Relaxed structures: HfPd3

Films of HfPd3 with (0001) faces were cut to different thicknesses. Each has the bulk's composition, and bare surfaces. The in-plane lattice was held at the bulk's, and all atoms relaxed.

HfPd3 (P63/mmc), relaxed in PBE (VASP):
{"group": "P6_3/mmc", "cell": {"a": 5.66, "c": 9.289}, "sites": [["Hf", "2a", 0, 0, 0], ["Hf", "2c", "1/3", "2/3", 0.25], ["Pd", "6g", 0, 0.5, 0], ["Pd", "6h", 0.1689, 0.3377, 0.75]]}

The (0001) surface of HfPd3 (P63/mmc), 7.0 Å film, relaxed in PBE (VASP):
12
Lattice="5.6595 0 0 -2.8298 4.9013 0 0 0 17.6478" pbc="T T F"
Pd 2.83 0.03 6.515
Pd 1.441 2.435 6.515
Pd 4.218 2.435 6.515
Hf 0 0 6.674
Hf 2.83 1.634 8.824
Pd 0 1.653 8.824
Pd -1.398 4.075 8.824
Pd 1.398 4.075 8.824
Hf 0 0 10.973
Pd 2.83 0.03 11.133
Pd 1.441 2.435 11.133
Pd 4.218 2.435 11.133

The (0001) surface of HfPd3 (P63/mmc), 11.6 Å film, relaxed in PBE (VASP):
20
Lattice="5.6595 0 0 -2.8298 4.9013 0 0 0 22.2956" pbc="T T F"
Pd 2.83 0.026 6.503
Pd 1.437 2.438 6.503
Pd 4.223 2.438 6.503
Hf 0 0 6.705
Hf 2.83 1.634 8.717
Pd 0 1.655 8.85
Pd -1.396 4.074 8.85
Pd 1.396 4.074 8.85
Hf 0 0 11.148
Pd 2.83 0 11.148
Pd -1.415 2.451 11.148
Pd 1.415 2.451 11.148
Pd 1.433 0.828 13.445
Pd 4.226 0.828 13.445
Pd 2.83 3.246 13.445
Hf 0 3.268 13.579
Hf 0 0 15.59
Pd -1.393 2.463 15.792
Pd 1.393 2.463 15.792
Pd 0 4.876 15.792

The (0001) surface of HfPd3 (P63/mmc), 16.3 Å film, relaxed in PBE (VASP):
28
Lattice="5.6595 0 0 -2.8298 4.9013 0 0 0 26.9434" pbc="T T F"
Pd 2.83 0.023 6.505
Pd 1.435 2.439 6.505
Pd 4.225 2.439 6.505
Hf 0 0 6.714
Hf 2.83 1.634 8.694
Pd 0 1.655 8.861
Pd -1.397 4.074 8.861
Pd 1.397 4.074 8.861
Hf 0 0 11.165
Pd 2.83 0.003 11.157
Pd 1.418 2.449 11.157
Pd 4.242 2.449 11.157
Pd 1.435 0.829 13.472
Pd 4.224 0.829 13.472
Pd 2.83 3.244 13.472
Hf 0 3.268 13.472
Hf 0 0 15.778
Pd 2.83 0.003 15.787
Pd 1.418 2.449 15.787
Pd 4.242 2.449 15.787
Pd 0 1.655 18.083
Pd -1.397 4.074 18.083
Pd 1.397 4.074 18.083
Hf 2.83 1.634 18.249
Hf 0 0 20.23
Pd 2.83 0.023 20.439
Pd 1.435 2.439 20.439
Pd 4.225 2.439 20.439

The (0001) surface of HfPd3 (P63/mmc), 20.9 Å film, relaxed in PBE (VASP):
36
Lattice="5.6595 0 0 -2.8298 4.9013 0 0 0 31.5912" pbc="T T F"
Pd 2.83 0.022 6.507
Pd 1.434 2.439 6.507
Pd 4.225 2.439 6.507
Hf 0 0 6.719
Hf 2.83 1.634 8.689
Pd 0 1.655 8.867
Pd -1.396 4.074 8.867
Pd 1.396 4.074 8.867
Hf 0 0 11.168
Pd 2.83 0.005 11.164
Pd 1.419 2.448 11.164
Pd 4.24 2.448 11.164
Pd 1.435 0.828 13.483
Pd 4.225 0.828 13.483
Pd 2.83 3.244 13.483
Hf 0 3.268 13.453
Hf 0 0 15.796
Pd 2.83 0 15.796
Pd -1.415 2.451 15.796
Pd 1.415 2.451 15.796
Hf 2.83 1.634 18.138
Pd 0 1.657 18.109
Pd -1.395 4.073 18.109
Pd 1.395 4.073 18.109
Hf 0 0 20.423
Pd -1.411 2.453 20.427
Pd 1.411 2.453 20.427
Pd 0 4.896 20.427
Pd 1.433 0.828 22.724
Pd 4.226 0.828 22.724
Pd 2.83 3.246 22.724
Hf 0 3.268 22.902
Hf 0 0 24.872
Pd -1.395 2.462 25.084
Pd 1.395 2.462 25.084
Pd 0 4.879 25.084
